Computed properties of Ni5SnSe2 (I4/mmm)

The starting structure is a calculated one from the Alexandria database (agm005980006).

How was it computed?
We optimised the atoms and lattice with plane-wave r2SCAN+rVV10 in our DFT code, keeping the symmetry. We then ran the hybrid HSE06 (our DFT code) and the hybrid HSEsol (our DFT code) on the result. For comparison we relaxed it with rVV10 (VASP).

Computing times, on virtual CPUs of a shared Intel Xeon server
Method | k-points | One run
r2SCAN+rVV10 (our DFT code) | 11×11×11 | 3.5 min on 1 CPU
r2SCAN+rVV10 (VASP) | 11×11×11 | not given
rVV10 (VASP) | 11×11×11 | not given
TM (VASP) | 11×11×11 | not given
r2SCAN (our DFT code) | 11×11×11 | 3.3 min on 1 CPU
HSE06 (our DFT code) | 10×10×10 | 4.3 min on 16 CPUs
HSEsol (our DFT code) | 10×10×10 | 1.9 min on 16 CPUs
PBEsol+DMFT (w2dynamics) | 10×10×10 | not given
One run is the wall time to compute the 8-atom cell from scratch, at fixed geometry with those k-points, plus any analysis of its bands, orbitals and charges, which differs between methods. DMFT's k-points and times are for primitive cells, which can have fewer atoms, and one run covers its bands and all the iterations of its loop.

The properties listed below are for a state with no moment on Ni. HSE06 tends to make a metal's bands too wide and its moments too large, so a GGA is often nearer to measurement. HSEsol tends to make a metal's bands too wide and its moments too large, so a GGA is often nearer to measurement. HSEsol is HSE06's screened hybrid on PBEsol in place of PBE. The density of states is a broadened average over interpolated bands, and can be 20% or more from the value at the Fermi level itself.

What does the calculation predict?
Property | r2SCAN+rVV10 | HSE06 | rVV10 | HSEsol
Formation energy (eV/atom) | −0.281 | n/a | −0.230 | n/a
Volume per atom (Å³) | 15.15 | n/a | 16.03 | n/a
Density of states at E_F (states/eV per atom) | 0.58 | 0.43 | 0.65 | 0.43

It has no band gap in r2SCAN+rVV10, and the states at the Fermi level are mainly Ni d. It has none in HSE06 or HSEsol either. Dynamical mean-field theory (PBEsol+DMFT in w2dynamics; U = 8.5 eV and J = 0.93 eV on Ni d; a static U of 3 eV on Se p) describes the paramagnet at 600 K. Such results depend on U and J, and some true Mott insulators stay metals. The paramagnet is a Fermi liquid. It has a mass enhancement of 1.4 and no large unscreened d moment.

What is known of its stability?
At 0 K, LDA in our DFT code finds no imaginary vibration at the zone centre.

Where are the atoms?
data_Ni5SnSe2
_symmetry_space_group_name_H-M 'I4/mmm'
_symmetry_Int_Tables_number 139
_cell_length_a 3.659
_cell_length_b 3.659
_cell_length_c 18.097
_cell_angle_alpha 90
_cell_angle_beta 90
_cell_angle_gamma 90
loop_
_atom_site_label
_atom_site_fract_x
_atom_site_fract_y
_atom_site_fract_z
Ni1 0 0 0
Ni2 0 0.5 0.1022
Se1 0 0 0.1805
Sn1 0 0 0.5